Relaxed structures: Cu8Sb

The outermost plane of Cu on both faces of a (110) film of Cu8Sb was replaced by Mn, Ag or Au. The film has 18 atoms in its cell. They relaxed, at the in-plane lattice that an earlier step gave it.

A (110) film of Cu8Sb, about 11 Å thick, relaxed in PBEsol:
18
Lattice="3.7134 0 0 -1.8567 5.5073 0 0 0 22.3478" pbc="T T F"
Cu 0 0 6.566
Cu 1.857 1.927 6.64
Cu 0 3.58 6.64
Sb 1.857 0 8.402
Cu 0 1.913 8.466
Cu 1.857 3.594 8.466
Cu 0 0 10.333
Cu 1.857 1.87 10.308
Cu 0 3.638 10.308
Cu 1.857 0 12.014
Cu 0 1.87 12.04
Cu 1.857 3.638 12.04
Sb 0 0 13.946
Cu 1.857 1.913 13.881
Cu 0 3.594 13.881
Cu 0 1.927 15.708
Cu 1.857 3.58 15.708
Cu 1.857 0 15.782

A (110) film of Cu8Sb, about 11 Å thick, relaxed in r2SCAN:
18
Lattice="3.7134 0 0 -1.8567 5.5073 0 0 0 22.3478" pbc="T T F"
Cu 0 0 6.519
Cu 1.857 1.931 6.592
Cu 0 3.576 6.592
Sb 1.857 0 8.371
Cu 0 1.915 8.437
Cu 1.857 3.593 8.437
Cu 0 0 10.327
Cu 1.857 1.871 10.299
Cu 0 3.636 10.299
Cu 1.857 0 12.021
Cu 0 1.871 12.049
Cu 1.857 3.636 12.049
Cu 1.857 1.915 13.911
Cu 0 3.593 13.911
Sb 0 0 13.977
Cu 1.857 0 15.828
Cu 0 1.931 15.756
Cu 1.857 3.576 15.756

A (110) film of Cu8Sb, about 11 Å thick, with Mn for the outermost Cu, spin-polarized, relaxed in PBEsol:
18
Lattice="3.7134 0 0 -1.8567 5.5073 0 0 0 22.2166" pbc="T T F"
Mn 0 0 6.371
Mn 1.857 1.872 6.452
Mn 0 3.635 6.452
Sb 1.857 0 8.348
Cu 0 1.917 8.365
Cu 1.857 3.59 8.365
Cu 1.857 1.877 10.233
Cu 0 3.63 10.233
Cu 0 0 10.279
Cu 1.857 0 11.937
Cu 0 1.877 11.984
Cu 1.857 3.63 11.984
Sb 0 0 13.869
Cu 1.857 1.917 13.851
Cu 0 3.59 13.851
Mn 1.857 0 15.845
Mn 0 1.872 15.765
Mn 1.857 3.635 15.765

A (110) film of Cu8Sb, about 11 Å thick, with Mn for the outermost Cu, spin-polarized, relaxed in r2SCAN:
18
Lattice="3.7134 0 0 -1.8567 5.5073 0 0 0 22.2166" pbc="T T F"
Mn 0 0 5.957
Mn 1.857 1.854 6.333
Mn 0 3.653 6.333
Sb 1.857 0 8.33
Cu 0 1.909 8.319
Cu 1.857 3.598 8.319
Cu 1.857 1.881 10.224
Cu 0 3.626 10.224
Cu 0 0 10.268
Cu 1.857 0 11.949
Cu 0 1.881 11.992
Cu 1.857 3.626 11.992
Sb 0 0 13.887
Cu 1.857 1.909 13.898
Cu 0 3.598 13.898
Mn 0 1.854 15.884
Mn 1.857 3.653 15.884
Mn 1.857 0 16.259

A (110) film of Cu8Sb, about 11 Å thick, with Ag for the outermost Cu, relaxed in PBEsol:
18
Lattice="3.7134 0 0 -1.8567 5.5073 0 0 0 22.2166" pbc="T T F"
Ag 0 0 5.431
Ag 1.857 1.8 6.253
Ag 0 3.708 6.253
Sb 1.857 0 8.331
Cu 0 1.936 8.415
Cu 1.857 3.572 8.415
Cu 0 0 10.247
Cu 1.857 1.862 10.252
Cu 0 3.646 10.252
Cu 1.857 0 11.969
Cu 0 1.862 11.965
Cu 1.857 3.646 11.965
Cu 1.857 1.936 13.802
Cu 0 3.572 13.802
Sb 0 0 13.886
Ag 0 1.8 15.963
Ag 1.857 3.708 15.963
Ag 1.857 0 16.786

A (110) film of Cu8Sb, about 11 Å thick, with Ag for the outermost Cu, relaxed in r2SCAN:
18
Lattice="3.7134 0 0 -1.8567 5.5073 0 0 0 22.2166" pbc="T T F"
Ag 0 0 5.101
Ag 1.857 1.762 6.14
Ag 0 3.745 6.14
Sb 1.857 0 8.316
Cu 0 1.944 8.367
Cu 1.857 3.563 8.367
Cu 0 0 10.24
Cu 1.857 1.866 10.24
Cu 0 3.641 10.24
Cu 1.857 0 11.977
Cu 0 1.866 11.976
Cu 1.857 3.641 11.976
Cu 1.857 1.944 13.849
Cu 0 3.563 13.849
Sb 0 0 13.901
Ag 0 1.762 16.077
Ag 1.857 3.745 16.077
Ag 1.857 0 17.116

A (110) film of Cu8Sb, about 11 Å thick, with Au for the outermost Cu, relaxed in PBEsol:
18
Lattice="3.7134 0 0 -1.8567 5.5073 0 0 0 22.2166" pbc="T T F"
Au 0 0 5.534
Au 1.857 1.799 6.261
Au 0 3.708 6.261
Sb 1.857 0 8.352
Cu 0 1.932 8.402
Cu 1.857 3.576 8.402
Cu 1.857 1.869 10.249
Cu 0 3.638 10.249
Cu 0 0 10.256
Cu 1.857 0 11.961
Cu 0 1.869 11.968
Cu 1.857 3.638 11.968
Cu 1.857 1.932 13.814
Cu 0 3.576 13.814
Sb 0 0 13.865
Au 0 1.799 15.956
Au 1.857 3.708 15.956
Au 1.857 0 16.683

A (110) film of Cu8Sb, about 11 Å thick, with Au for the outermost Cu, relaxed in r2SCAN:
18
Lattice="3.7134 0 0 -1.8567 5.5073 0 0 0 22.2166" pbc="T T F"
Au 0 0 5.294
Au 1.857 1.777 6.171
Au 0 3.73 6.171
Sb 1.857 0 8.337
Cu 0 1.936 8.353
Cu 1.857 3.572 8.353
Cu 1.857 1.875 10.235
Cu 0 3.632 10.235
Cu 0 0 10.253
Cu 1.857 0 11.964
Cu 0 1.875 11.982
Cu 1.857 3.632 11.982
Sb 0 0 13.879
Cu 1.857 1.936 13.863
Cu 0 3.572 13.863
Au 0 1.777 16.046
Au 1.857 3.73 16.046
Au 1.857 0 16.922
